Computed properties of Cd3MgZn4S5Se3 (Cm)

This crystal was derived from Cd3Zn5S5Se3 (Cm; itself made from ZnS by substitution) by replacing 20% of the Zn by Mg in an ordered pattern.

The geometry is from PBE (VASP, 450 eV cutoff) under symmetry constraints. Values from the machine-learned potential PET-MAD-S 1.6 follow a separate relaxation.

Computing times, on virtual CPUs of a shared server
Method | k-points | One run
PBE (VASP) | 6×4×6 | 3.6 min on 8 CPUs
PET-MAD-S 1.6 | n/a | under 1 s on 1 CPU
One run is the wall time to compute the 16-atom cell from scratch, at fixed geometry with those k-points, plus any analysis of its bands, orbitals and charges, which differs between methods.

The formation energy's elemental references include the S8 molecule.

data_Cd3MgZn4S5Se3
_symmetry_space_group_name_H-M 'Cm'
_symmetry_Int_Tables_number 8
_cell_length_a 27.599
_cell_length_b 4.054
_cell_length_c 7.071
_cell_angle_alpha 90
_cell_angle_beta 104.51
_cell_angle_gamma 90
loop_
_atom_site_label
_atom_site_fract_x
_atom_site_fract_y
_atom_site_fract_z
S1 0.2823 0 0.5984
S2 0.3964 0 0.0601
S3 0.7842 0 0.1396
S4 0.5279 0 0.8576
S5 0.6623 0 0.3429
Mg1 0.0015 0 0.6717
Zn1 0.3712 0 0.7046
Zn2 0.872 0 0.2035
Zn3 0.7525 0 0.4222
Zn4 0.1307 0 0.4501
Se1 0.904 0 0.5694
Se2 0.157 0 0.8084
Se3 0.0371 0 0.3702
Cd1 0.4924 0 0.156
Cd2 0.2555 0 0.9216
Cd3 0.6231 0 0.9739

At 0 K, PET-MAD-S 1.6 finds no imaginary vibration in a supercell of 32 atoms. Its PBE energy of mixing from Cd3Zn5S5Se3 and Cd3Mg5S5Se3 in the Cm structure is +6 meV/atom.

Band gap (eV): PBE gives 1.21
Formation energy (eV/atom): PBE gives −0.760, PET-MAD-S 1.6 gives −0.957
Volume per atom (Å³): PBE gives 23.93, PET-MAD-S 1.6 gives 23.21
Bulk modulus (GPa): PET-MAD-S 1.6 gives 61

In PBE the gap is direct; the valence edge is mainly Se p and S p.